Relaxed structures: Cs3Sb2Cl9

In Cs3Sb2Cl9, every Cs atom was replaced by K or Rb. Each began in the structure of Cs3Sb2Cl9, and the atoms and the lattice relaxed within its symmetry.

Cs3Sb2Cl9 (P321), relaxed in PBEsol (VASP):
{"group": "P321", "cell": {"a": 7.544, "c": 9.233}, "sites": [["Cl", "3e", 0, 0.496, 0], ["Cl", "6g", 0.171, 0.8246, 0.6644], ["Cs", "1a", 0, 0, 0], ["Cs", "2d", "1/3", "2/3", 0.3352], ["Sb", "2d", "1/3", "2/3", 0.8148]]}

Cs3Sb2Cl9 (P321), relaxed in LDA (CP2K):
{"group": "P321", "cell": {"a": 7.294, "c": 9.05}, "sites": [["Cl", "3e", 0, 0.4997, 0], ["Cl", "6g", 0.1659, 0.8339, 0.6567], ["Cs", "1a", 0, 0, 0], ["Cs", "2d", "1/3", "2/3", 0.3325], ["Sb", "2d", "1/3", "2/3", 0.8065]]}

K3Sb2Cl9 (P321), unstable to distortion according to a learned potential, relaxed in LDA (CP2K):
{"group": "P321", "cell": {"a": 7.163, "c": 9.103}, "sites": [["Cl", "3e", 0, 0.418, 0], ["Cl", "6g", 0.1135, 0.7782, 0.6614], ["K", "1a", 0, 0, 0], ["K", "2d", "1/3", "2/3", 0.3696], ["Sb", "2d", "1/3", "2/3", 0.8152]]}

Rb3Sb2Cl9 (P321), unstable to distortion according to a learned potential, relaxed in LDA (CP2K):
{"group": "P321", "cell": {"a": 7.203, "c": 8.978}, "sites": [["Cl", "3e", 0, 0.4587, 0], ["Cl", "6g", 0.1483, 0.8189, 0.6547], ["Rb", "1a", 0, 0, 0], ["Rb", "2d", "1/3", "2/3", 0.3384], ["Sb", "2d", "1/3", "2/3", 0.8059]]}

Rb3Sb2Cl9 (P321), held on the lattice of Cs3Sb2Cl9, relaxed in PBEsol (VASP):
{"group": "P321", "cell": {"a": 7.539, "c": 9.234}, "sites": [["Cl", "3e", 0, 0.436, 0], ["Cl", "6g", 0.1321, 0.7791, 0.6672], ["Rb", "1a", 0, 0, 0], ["Rb", "2d", "1/3", "2/3", 0.3485], ["Sb", "2d", "1/3", "2/3", 0.8202]]}

Rb3Sb2Cl9 (P321), held on the lattice of Cs3Sb2Cl9, relaxed in LDA (CP2K):
{"group": "P321", "cell": {"a": 7.294, "c": 9.049}, "sites": [["Cl", "3e", 0, 0.4505, 0], ["Cl", "6g", 0.1434, 0.8082, 0.6571], ["Rb", "1a", 0, 0, 0], ["Rb", "2d", "1/3", "2/3", 0.3405], ["Sb", "2d", "1/3", "2/3", 0.8091]]}
